Relaxed structures: ZnMn2CrO6

Biaxial strain was applied to ZnMn2CrO6 in the (0001) plane. Positive strain is tensile. Indices refer to the conventional cell of the ordered crystal (R3). The atoms and the rest of the lattice relaxed, so that the only stress is the imposed one.

ZnMn2CrO6 (R3), -0.75% biaxial strain in the (0001) plane, spin-polarized, relaxed in r2SCAN (VASP):
{"group": "R3", "cell": {"a": 4.951, "c": 13.659}, "sites": [["Cr", "3a", 0, 0, 0.5074], ["Mn", "3a", 0, 0, 0.1963], ["Mn", "3a", 0, 0, 0.7046], ["O", "9b", 0.0288, 0.6807, 0.775], ["O", "9b", 0.0497, 0.3511, 0.2707], ["Zn", "3a", 0, 0, 0.9881]]}

ZnMn2CrO6 (R3), -0.75% biaxial strain in the (0001) plane, spin-polarized, relaxed in PBEsol (VASP):
{"group": "R3", "cell": {"a": 4.903, "c": 13.646}, "sites": [["Cr", "3a", 0, 0, 0.4712], ["Mn", "3a", 0, 0, 0.2751], ["Mn", "3a", 0, 0, 0.7838], ["O", "9b", 0.0097, 0.6877, 0.8712], ["O", "9b", 0.0176, 0.3827, 0.0425], ["Zn", "3a", 0, 0, 0.9907]]}

ZnMn2CrO6 (R3), +0.75% biaxial strain in the (0001) plane, spin-polarized, relaxed in r2SCAN (VASP):
{"group": "R3", "cell": {"a": 5.026, "c": 13.457}, "sites": [["Cr", "3a", 0, 0, 0.4728], ["Mn", "3a", 0, 0, 0.2739], ["Mn", "3a", 0, 0, 0.7828], ["O", "9b", 0.0148, 0.6968, 0.8708], ["O", "9b", 0.0196, 0.3844, 0.0419], ["Zn", "3a", 0, 0, 0.9943]]}

ZnMn2CrO6 (R3), +0.75% biaxial strain in the (0001) plane, spin-polarized, relaxed in PBEsol (VASP):
{"group": "R3", "cell": {"a": 4.977, "c": 13.422}, "sites": [["Cr", "3a", 0, 0, 0.4718], ["Mn", "3a", 0, 0, 0.2741], ["Mn", "3a", 0, 0, 0.7834], ["O", "9b", 0.0107, 0.6893, 0.8708], ["O", "9b", 0.019, 0.384, 0.0422], ["Zn", "3a", 0, 0, 0.9937]]}

ZnMn2CrO6 (R3), +1.5% biaxial strain in the (0001) plane, spin-polarized, relaxed in r2SCAN (VASP):
{"group": "R3", "cell": {"a": 5.064, "c": 13.357}, "sites": [["Cr", "3a", 0, 0, 0.5064], ["Mn", "3a", 0, 0, 0.197], ["Mn", "3a", 0, 0, 0.7061], ["O", "9b", 0.0307, 0.6819, 0.7757], ["O", "9b", 0.0517, 0.3539, 0.2711], ["Zn", "3a", 0, 0, 0.9838]]}

ZnMn2CrO6 (R3), +1.5% biaxial strain in the (0001) plane, spin-polarized, relaxed in PBEsol (VASP):
{"group": "R3", "cell": {"a": 5.014, "c": 13.311}, "sites": [["Cr", "3a", 0, 0, 0.4721], ["Mn", "3a", 0, 0, 0.2737], ["Mn", "3a", 0, 0, 0.7831], ["O", "9b", 0.0112, 0.69, 0.8706], ["O", "9b", 0.0198, 0.3846, 0.042], ["Zn", "3a", 0, 0, 0.9951]]}

ZnMn2CrO6 (R3), +1.5% biaxial strain in the (0001) plane, other dimensions held, spin-polarized, relaxed in r2SCAN (VASP):
{"group": "R3", "cell": {"a": 5.064, "c": 13.556}, "sites": [["Cr", "3a", 0, 0, 0.5071], ["Mn", "3a", 0, 0, 0.1966], ["Mn", "3a", 0, 0, 0.7058], ["O", "9b", 0.0307, 0.6817, 0.7757], ["O", "9b", 0.0517, 0.3538, 0.2707], ["Zn", "3a", 0, 0, 0.9851]]}

ZnMn2CrO6 (R3), +1.5% biaxial strain in the (0001) plane, other dimensions held, spin-polarized, relaxed in PBEsol (VASP):
{"group": "R3", "cell": {"a": 5.014, "c": 13.534}, "sites": [["Cr", "3a", 0, 0, 0.4714], ["Mn", "3a", 0, 0, 0.2739], ["Mn", "3a", 0, 0, 0.7836], ["O", "9b", 0.0113, 0.6901, 0.8705], ["O", "9b", 0.0199, 0.3849, 0.0425], ["Zn", "3a", 0, 0, 0.9941]]}
